Relaxed structures: Bi3TaO7

In Bi3TaO7, one Ta atom in 4 was replaced by Ti, Mo or W. All runs used one cell of 44 atoms, in which the atoms and the lattice relaxed.

Bi3TaO7 (C2221), relaxed in r2SCAN:
{"group": "C222_1", "cell": {"a": 7.875, "b": 10.931, "c": 7.608}, "sites": [["Bi", "4a", 0.0475, 0, 0.5], ["Bi", "8c", 0.2388, 0.2554, 0.2573], ["O", "4b", 0, 0.1353, 0.75], ["O", "4b", 0, 0.137, 0.25], ["O", "4b", 0, 0.4473, 0.25], ["O", "8c", 0.161, 0.3701, 0.5518], ["O", "8c", 0.2028, 0.3855, 0.9612], ["Ta", "4a", 0.0052, 0.5, 0.5]]}

Bi3TaO7 (C2221), relaxed in PBEsol:
{"group": "C222_1", "cell": {"a": 7.852, "b": 10.871, "c": 7.59}, "sites": [["Bi", "4a", 0.0468, 0, 0.5], ["Bi", "8c", 0.2373, 0.2583, 0.2578], ["O", "4b", 0, 0.1348, 0.75], ["O", "4b", 0, 0.1371, 0.25], ["O", "4b", 0, 0.4457, 0.25], ["O", "8c", 0.1624, 0.3697, 0.5514], ["O", "8c", 0.2023, 0.3846, 0.9635], ["Ta", "4a", 0.0052, 0.5, 0.5]]}

Ti substituting for Ta in Bi3TaO7 (C2221), 1 in 4, relaxed in r2SCAN:
{"group": "C2", "cell": {"a": 18.639, "b": 7.846, "c": 10.855, "beta": 125.42}, "sites": [["Bi", "2a", 0, 0.198, 0], ["Bi", "2b", 0, 0.6997, 0.5], ["Bi", "4c", 0.1179, 0.5138, 0.8804], ["Bi", "4c", 0.1206, 0.0116, 0.3743], ["Bi", "4c", 0.1261, 0.9905, 0.8872], ["Bi", "4c", 0.1285, 0.4861, 0.3791], ["Bi", "4c", 0.2438, 0.7982, 0.744], ["O", "4c", 0.0177, 0.9535, 0.1335], ["O", "4c", 0.0199, 0.4532, 0.6361], ["O", "4c", 0.0231, 0.5881, 0.1531], ["O", "4c", 0.0258, 0.0852, 0.6552], ["O", "4c", 0.1175, 0.2502, 0.9699], ["O", "4c", 0.1197, 0.7527, 0.7635], ["O", "4c", 0.1247, 0.2516, 0.5705], ["O", "4c", 0.1251, 0.7491, 0.0728], ["O", "4c", 0.1287, 0.2474, 0.2645], ["O", "4c", 0.13, 0.7496, 0.5037], ["O", "4c", 0.2244, 0.4198, 0.8532], ["O", "4c", 0.2247, 0.9078, 0.3577], ["O", "4c", 0.2276, 0.0501, 0.8446], ["O", "4c", 0.2323, 0.5428, 0.3445], ["Ta", "2b", 0, 0.2433, 0.5], ["Ta", "4c", 0.2492, 0.7575, 0.2465], ["Ti", "2a", 0, 0.7411, 0]]}

Ti substituting for Ta in Bi3TaO7 (C2221), 1 in 4, relaxed in PBEsol:
{"group": "C2", "cell": {"a": 18.581, "b": 7.822, "c": 10.779, "beta": 125.39}, "sites": [["Bi", "2a", 0, 0.1989, 0], ["Bi", "2b", 0, 0.7023, 0.5], ["Bi", "4c", 0.1189, 0.5164, 0.8839], ["Bi", "4c", 0.1199, 0.0119, 0.3776], ["Bi", "4c", 0.1276, 0.4881, 0.3835], ["Bi", "4c", 0.1277, 0.9858, 0.8917], ["Bi", "4c", 0.2486, 0.7969, 0.7492], ["O", "4c", 0.0167, 0.9529, 0.1336], ["O", "4c", 0.0182, 0.4529, 0.635], ["O", "4c", 0.0236, 0.5868, 0.1529], ["O", "4c", 0.0256, 0.0856, 0.6566], ["O", "4c", 0.1229, 0.7507, 0.7645], ["O", "4c", 0.1246, 0.7503, 0.0694], ["O", "4c", 0.1247, 0.2501, 0.9872], ["O", "4c", 0.125, 0.2499, 0.5701], ["O", "4c", 0.1258, 0.7492, 0.4914], ["O", "4c", 0.127, 0.2484, 0.2642], ["O", "4c", 0.2245, 0.4175, 0.8551], ["O", "4c", 0.2248, 0.9129, 0.3564], ["O", "4c", 0.2315, 0.0478, 0.8489], ["O", "4c", 0.2319, 0.5461, 0.3466], ["Ta", "2b", 0, 0.244, 0.5], ["Ta", "4c", 0.2486, 0.7569, 0.2469], ["Ti", "2a", 0, 0.741, 0]]}

Mo substituting for Ta in Bi3TaO7 (C2221), 1 in 4, spin-polarized, relaxed in r2SCAN:
{"group": "C2", "cell": {"a": 18.768, "b": 7.872, "c": 10.933, "beta": 125.57}, "sites": [["Bi", "2a", 0, 0.2016, 0], ["Bi", "2b", 0, 0.6973, 0.5], ["Bi", "4c", 0.1207, 0.0133, 0.374], ["Bi", "4c", 0.1212, 0.5068, 0.8761], ["Bi", "4c", 0.1254, 0.9921, 0.8844], ["Bi", "4c", 0.135, 0.4813, 0.3924], ["Bi", "4c", 0.2389, 0.7971, 0.7424], ["Mo", "2a", 0, 0.7417, 0], ["O", "4c", 0.0179, 0.9573, 0.1309], ["O", "4c", 0.0209, 0.4514, 0.6357], ["O", "4c", 0.0232, 0.6077, 0.1566], ["O", "4c", 0.0263, 0.0846, 0.6543], ["O", "4c", 0.1153, 0.2489, 0.966], ["O", "4c", 0.1236, 0.2521, 0.566], ["O", "4c", 0.1243, 0.2487, 0.2667], ["O", "4c", 0.1251, 0.7494, 0.7583], ["O", "4c", 0.1274, 0.7492, 0.0824], ["O", "4c", 0.1303, 0.7473, 0.505], ["O", "4c", 0.2231, 0.4118, 0.8509], ["O", "4c", 0.2253, 0.0498, 0.8377], ["O", "4c", 0.2293, 0.9113, 0.3648], ["O", "4c", 0.2349, 0.5451, 0.3522], ["Ta", "2b", 0, 0.2423, 0.5], ["Ta", "4c", 0.2499, 0.7533, 0.2497]]}

Mo substituting for Ta in Bi3TaO7 (C2221), 1 in 4, spin-polarized, relaxed in PBEsol:
{"group": "C2", "cell": {"a": 18.655, "b": 7.844, "c": 10.855, "beta": 125.53}, "sites": [["Bi", "2a", 0, 0.3001, 0], ["Bi", "2b", 0, 0.7988, 0.5], ["Bi", "4c", 0.1208, 0.4874, 0.8632], ["Bi", "4c", 0.1214, 0.9882, 0.3634], ["Bi", "4c", 0.1276, 0.5124, 0.3665], ["Bi", "4c", 0.1328, 0.0163, 0.8713], ["Bi", "4c", 0.2468, 0.7033, 0.7455], ["Mo", "2a", 0, 0.7579, 0], ["O", "4c", 0.0168, 0.5463, 0.9022], ["O", "4c", 0.0189, 0.0479, 0.4033], ["O", "4c", 0.024, 0.8963, 0.8912], ["O", "4c", 0.0263, 0.4139, 0.3965], ["O", "4c", 0.1229, 0.2513, 0.2615], ["O", "4c", 0.1245, 0.2491, 0.6812], ["O", "4c", 0.1252, 0.2513, 0.9862], ["O", "4c", 0.1256, 0.7515, 0.4894], ["O", "4c", 0.1259, 0.7505, 0.1754], ["O", "4c", 0.1277, 0.753, 0.7586], ["O", "4c", 0.2242, 0.0868, 0.5945], ["O", "4c", 0.2278, 0.5872, 0.094], ["O", "4c", 0.23, 0.4511, 0.6149], ["O", "4c", 0.2338, 0.9535, 0.1166], ["Ta", "2b", 0, 0.2564, 0.5], ["Ta", "4c", 0.2494, 0.7461, 0.2501]]}

W substituting for Ta in Bi3TaO7 (C2221), 1 in 4, spin-polarized, relaxed in r2SCAN:
{"group": "C2", "cell": {"a": 18.776, "b": 7.872, "c": 10.95, "beta": 125.64}, "sites": [["Bi", "2a", 0, 0.2016, 0], ["Bi", "2b", 0, 0.6977, 0.5], ["Bi", "4c", 0.121, 0.5061, 0.8764], ["Bi", "4c", 0.1213, 0.0135, 0.3755], ["Bi", "4c", 0.1257, 0.9929, 0.8833], ["Bi", "4c", 0.1334, 0.482, 0.3884], ["Bi", "4c", 0.2382, 0.7976, 0.7414], ["O", "4c", 0.018, 0.9532, 0.131], ["O", "4c", 0.021, 0.4511, 0.6359], ["O", "4c", 0.0224, 0.6031, 0.1555], ["O", "4c", 0.0261, 0.0844, 0.6539], ["O", "4c", 0.1139, 0.25, 0.9638], ["O", "4c", 0.1226, 0.2502, 0.2645], ["O", "4c", 0.1237, 0.2519, 0.5664], ["O", "4c", 0.1248, 0.7508, 0.7576], ["O", "4c", 0.1265, 0.7491, 0.0831], ["O", "4c", 0.1295, 0.7514, 0.504], ["O", "4c", 0.2234, 0.4109, 0.8513], ["O", "4c", 0.2255, 0.0494, 0.8373], ["O", "4c", 0.2287, 0.9109, 0.3644], ["O", "4c", 0.2353, 0.5445, 0.3528], ["Ta", "2b", 0, 0.2426, 0.5], ["Ta", "4c", 0.25, 0.7545, 0.2504], ["W", "2a", 0, 0.7431, 0]]}

W substituting for Ta in Bi3TaO7 (C2221), 1 in 4, spin-polarized, relaxed in PBEsol:
{"group": "C2", "cell": {"a": 18.668, "b": 7.845, "c": 10.874, "beta": 125.57}, "sites": [["Bi", "2a", 0, 0.2991, 0], ["Bi", "2b", 0, 0.7988, 0.5], ["Bi", "4c", 0.1215, 0.9891, 0.3636], ["Bi", "4c", 0.1215, 0.487, 0.8632], ["Bi", "4c", 0.1278, 0.5108, 0.368], ["Bi", "4c", 0.1321, 0.0164, 0.8725], ["Bi", "4c", 0.2455, 0.7035, 0.7439], ["O", "4c", 0.0168, 0.5495, 0.9024], ["O", "4c", 0.0192, 0.0477, 0.4037], ["O", "4c", 0.0224, 0.9009, 0.8905], ["O", "4c", 0.0262, 0.4137, 0.3968], ["O", "4c", 0.1212, 0.2501, 0.2615], ["O", "4c", 0.1242, 0.2511, 0.9853], ["O", "4c", 0.1244, 0.2487, 0.6814], ["O", "4c", 0.125, 0.7499, 0.1712], ["O", "4c", 0.1257, 0.7501, 0.4903], ["O", "4c", 0.1279, 0.7518, 0.7582], ["O", "4c", 0.2248, 0.087, 0.5955], ["O", "4c", 0.2281, 0.5876, 0.0932], ["O", "4c", 0.2301, 0.4506, 0.6155], ["O", "4c", 0.2347, 0.9544, 0.1171], ["Ta", "2b", 0, 0.256, 0.5], ["Ta", "4c", 0.2498, 0.7452, 0.2497], ["W", "2a", 0, 0.7561, 0]]}
